Relaxed structures: Hf2CO

The amount of S in Hf2CO was varied, by putting it in place of one C atom in cells of 28 and 16 atoms. In each cell the atoms and the lattice relaxed.

S substituting for C in Hf2CO (R-3m), 14.3% S, relaxed in PBEsol:
{"group": "R-3", "cell": {"a": 8.667, "c": 15.884}, "sites": [["C", "18f", 0.0458, 0.81, 0.6673], ["Hf", "6c", 0, 0, 0.2565], ["Hf", "18f", 0.0472, 0.8112, 0.4095], ["Hf", "18f", 0.0502, 0.7918, 0.9201], ["O", "3b", 0, 0, 0.5], ["O", "18f", 0.0528, 0.8102, 0.1665], ["S", "3a", 0, 0, 0]]}

S substituting for C in Hf2CO (R-3m), 25% S, relaxed in PBEsol:
{"group": "R-3m", "cell": {"a": 6.605, "c": 15.932}, "sites": [["C", "9e", 0, 0.5, 0], ["Hf", "6c", 0, 0, 0.2553], ["Hf", "18h", 0.0283, 0.5141, 0.2529], ["O", "3b", 0, 0, 0.5], ["O", "9d", 0, 0.5, 0.5], ["S", "3a", 0, 0, 0]]}
